Hexagonal ZrMoSe2Te2 from first principles

This crystal was modelled from TiMoSe2Te2 (P-6m2; itself made from MoTe2 by substitution) by replacing Ti by Zr.

The geometry is from rVV10 (our DFT code, 420 eV cutoff) under symmetry constraints. Single-point runs followed with the hybrid HSE06 (our DFT code). Values from r2SCAN+rVV10 (VASP) and rev-vdW-DF2 (VASP) follow a separate relaxation.

Computing times, on virtual CPUs of a shared AMD EPYC server
Method | k-points | One run
rVV10 (our DFT code) | 11×11×3 | 34 s on 1 CPU
rev-vdW-DF2 (VASP) | 11×11×3 | not given
r2SCAN+rVV10 (VASP) | 11×11×3 | not given
HSE06 (our DFT code) | 9×9×3 | 91 s on 6 CPUs
PBEsol+DMFT (w2dynamics) | 10×10×2 | not given
One run is the wall time to compute the 6-atom cell from scratch, at fixed geometry with those k-points, plus any analysis of its bands, orbitals and charges, which differs between methods. DMFT's k-points and times are for primitive cells, which can have fewer atoms, and one run covers its bands and all the iterations of its loop.

HSE06 tends to make a metal's bands too wide and its moments too large, so a GGA is often nearer to measurement. The density of states is a broadened average over interpolated bands, and can be 20% or more from the value at the Fermi level itself. The geometry comes from the rVV10 functional, which tends to make lattice constants too large, by up to about 3%.

Formation energy (eV/atom): rVV10 gives −0.520, r2SCAN+rVV10 gives −0.668, rev-vdW-DF2 gives −0.600
Volume per atom (Å³): rVV10 gives 25.66, r2SCAN+rVV10 gives 25.13, rev-vdW-DF2 gives 24.06
Density of states at E_F (states/eV per atom): rVV10 gives 0.61, HSE06 gives 0.33, r2SCAN+rVV10 gives 0.43, rev-vdW-DF2 gives 0.67
Highest phonon at Γ (cm⁻¹): rVV10 gives 298, r2SCAN+rVV10 gives 319

It has no band gap in rVV10, and the states at the Fermi level are mainly Te p and Zr d. It has none in HSE06 either. Dynamical mean-field theory (PBEsol+DMFT in w2dynamics; U = 3.2 eV and J = 0.53 eV on Mo d; a static U of 3 eV on Se p and 2 eV on Te p) describes the paramagnet at 600 K. Such results depend on U and J, and some true Mott insulators stay metals. The paramagnet is a Fermi liquid. It has a mass enhancement of 1.0 and no large unscreened d moment.

At 0 K, rVV10 finds it unstable against strain.

The crystal is hexagonal, P-6m2 (No. 187), with a = 3.579 Å, c = 13.882 Å. Its sites are Zr 1b (0, 0, 1/2); Se 2g (0, 0, 0.1165); Mo 1e (2/3, 1/3, 0); Te 2i (2/3, 1/3, 0.3524).